Relaxed structures: HfSeTe

In HfSeTe, every Hf atom was replaced by Zr or Sn. Each began in the structure of HfSeTe, and the atoms and the lattice relaxed within its symmetry.

HfSeTe (I212121), relaxed in vdW-DF3-opt1 (Quantum ESPRESSO):
{"group": "I2_12_12_1", "cell": {"a": 6.017, "b": 6.083, "c": 11.172}, "sites": [["Hf", "4c", 0, 0.25, 0.3655], ["Se", "4a", 0.2469, 0, 0.75], ["Te", "4b", 0.25, 0.4711, 0]]}

HfSeTe (I212121), relaxed in optB88-vdW (SIESTA):
{"group": "I2_12_12_1", "cell": {"a": 6.033, "b": 6.137, "c": 11.218}, "sites": [["Hf", "4c", 0, 0.25, 0.3657], ["Se", "4a", 0.2459, 0, 0.75], ["Te", "4b", 0.25, 0.4704, 0]]}

ZrSeTe (I212121), relaxed in PBEsol (VASP):
{"group": "I2_12_12_1", "cell": {"a": 6.014, "b": 6.119, "c": 11.16}, "sites": [["Se", "4a", 0.2426, 0, 0.75], ["Te", "4b", 0.25, 0.4671, 0], ["Zr", "4c", 0, 0.25, 0.3655]]}

ZrSeTe (I212121), relaxed in vdW-DF3-opt1 (Quantum ESPRESSO) (doubtful: it relaxed to a cell whose proportions differ from the given one's by over 8%):
{"group": "I2_12_12_1", "cell": {"a": 5.948, "b": 6.108, "c": 11.284}, "sites": [["Se", "4a", 0.24, 0, 0.75], ["Te", "4b", 0.25, 0.4672, 0], ["Zr", "4c", 0, 0.25, 0.3649]]}

SnSeTe (I212121), relaxed in PBEsol (VASP) (doubtful: it relaxed to a cell whose proportions differ from the given one's by over 8%):
{"group": "I2_12_12_1", "cell": {"a": 5.909, "b": 6.129, "c": 11.149}, "sites": [["Se", "4b", 0.25, 0.0117, 0], ["Sn", "4c", 0, 0.25, 0.3784], ["Te", "4a", 0.1958, 0.5, 0.75]]}

SnSeTe (I212121), relaxed in vdW-DF3-opt1 (Quantum ESPRESSO) (doubtful: it relaxed to a cell whose proportions differ from the given one's by over 8%):
{"group": "I2_12_12_1", "cell": {"a": 5.916, "b": 6.077, "c": 11.188}, "sites": [["Se", "4b", 0.25, 0.014, 0], ["Sn", "4c", 0, 0.25, 0.3792], ["Te", "4a", 0.1963, 0.5, 0.75]]}

SnSeTe (I212121), relaxed in optB88-vdW (SIESTA) (doubtful: it relaxed to a cell whose proportions differ from the given one's by over 8%):
{"group": "I2_12_12_1", "cell": {"a": 6.008, "b": 6.075, "c": 11.442}, "sites": [["Se", "4b", 0.25, 0.0241, 0], ["Sn", "4c", 0, 0.25, 0.3794], ["Te", "4a", 0.1905, 0.5, 0.75]]}
